Relaxed structures: NiSi

In NiSi at 8 GPa, every Ni atom was replaced by Pd, Ir or Pt. Each began in the structure of NiSi, and the atoms and the lattice relaxed at 8 GPa within its symmetry.

PdSi (Pmmn), at 8 GPa, relaxed in PBE (GPAW):
{"group": "Pmmn", "origin": 2, "cell": {"a": 3.323, "b": 3.341, "c": 5.001}, "sites": [["Pd", "2a", 0.25, 0.25, 0.6653], ["Si", "2a", 0.25, 0.25, 0.1557]]}

IrSi (Pmmn), at 8 GPa, relaxed in PBE (GPAW):
{"group": "Pmmn", "origin": 2, "cell": {"a": 2.842, "b": 3.676, "c": 5.13}, "sites": [["Ir", "2a", 0.25, 0.25, 0.3154], ["Si", "2a", 0.25, 0.25, 0.8422]]}

PtSi (Pmmn), at 8 GPa, relaxed in PBE (GPAW):
{"group": "Pmmn", "origin": 2, "cell": {"a": 3.393, "b": 3.395, "c": 4.953}, "sites": [["Pt", "2a", 0.25, 0.25, 0.3244], ["Si", "2a", 0.25, 0.25, 0.8354]]}
